Relaxed structures: ZnS

Films of ZnS with (11-20) faces were cut to different thicknesses. Each has the bulk's composition, and bare surfaces. The in-plane lattice was held at the bulk's, and all atoms relaxed.

The (11-20) surface of ZnS (P63mc), 3.8 Å film, relaxed in r2SCAN:
8
Lattice="6.2455 0 0 0 6.5922 0 0 0 14.9226" pbc="T T F"
S 5.349 1.085 6.388
S 2.226 5.507 6.388
Zn 3.239 0.791 7.122
Zn 0.116 5.802 7.122
Zn 0.116 2.506 7.8
Zn 3.239 4.087 7.8
S 2.226 2.211 8.534
S 5.349 4.382 8.534

The (11-20) surface of ZnS (P63mc), 3.8 Å film, relaxed in r2SCAN+rVV10:
8
Lattice="6.2218 0 0 0 6.5663 0 0 0 14.9226" pbc="T T F"
S 5.33 1.091 6.378
S 2.219 5.476 6.378
Zn 3.225 0.784 7.12
Zn 0.114 5.782 7.12
Zn 0.114 2.499 7.803
Zn 3.225 4.067 7.803
S 2.219 2.192 8.545
S 5.33 4.374 8.545

The (11-20) surface of ZnS (P63mc), 5.8 Å film, relaxed in r2SCAN:
12
Lattice="6.2455 0 0 0 6.5922 0 0 0 16.8451" pbc="T T F"
S 5.419 1.204 6.414
S 2.296 5.388 6.414
Zn 3.271 0.763 6.88
Zn 0.149 5.829 6.88
S 2.261 2.171 8.423
Zn 6.121 2.175 8.423
Zn 2.998 4.417 8.423
S 5.384 4.421 8.423
Zn 3.271 0.763 9.965
Zn 0.149 5.829 9.965
S 5.419 1.204 10.431
S 2.296 5.388 10.431

The (11-20) surface of ZnS (P63mc), 5.8 Å film, relaxed in r2SCAN+rVV10:
12
Lattice="6.2218 0 0 0 6.5663 0 0 0 16.8451" pbc="T T F"
S 5.401 1.209 6.411
S 2.29 5.357 6.411
Zn 3.259 0.758 6.881
Zn 0.148 5.808 6.881
S 2.25 2.16 8.423
Zn 6.094 2.166 8.423
Zn 2.983 4.4 8.423
S 5.361 4.407 8.423
Zn 3.259 0.758 9.964
Zn 0.148 5.808 9.964
S 5.401 1.209 10.434
S 2.29 5.357 10.434

The (11-20) surface of ZnS (P63mc), 7.7 Å film, relaxed in r2SCAN:
16
Lattice="6.2455 0 0 0 6.5922 0 0 0 18.7677" pbc="T T F"
S 5.428 1.171 6.404
S 2.305 5.421 6.404
Zn 3.3 0.76 6.977
Zn 0.177 5.833 6.977
Zn 6.167 2.195 8.325
Zn 3.044 4.397 8.325
S 2.28 2.181 8.459
S 5.403 4.411 8.459
S 5.403 1.115 10.308
S 2.28 5.477 10.308
Zn 3.044 1.101 10.443
Zn 6.167 5.491 10.443
Zn 0.177 2.537 11.791
Zn 3.3 4.056 11.791
S 2.305 2.125 12.364
S 5.428 4.468 12.364

The (11-20) surface of ZnS (P63mc), 7.7 Å film, relaxed in r2SCAN+rVV10:
16
Lattice="6.2218 0 0 0 6.5663 0 0 0 18.7677" pbc="T T F"
S 5.41 1.176 6.402
S 2.299 5.391 6.402
Zn 3.289 0.754 6.982
Zn 0.178 5.813 6.982
Zn 6.141 2.186 8.327
Zn 3.03 4.38 8.327
S 2.27 2.17 8.464
S 5.381 4.396 8.464
S 5.381 1.113 10.304
S 2.27 5.453 10.304
Zn 3.03 1.097 10.441
Zn 6.141 5.47 10.441
Zn 0.178 2.53 11.786
Zn 3.289 4.037 11.786
S 2.299 2.108 12.366
S 5.41 4.459 12.366
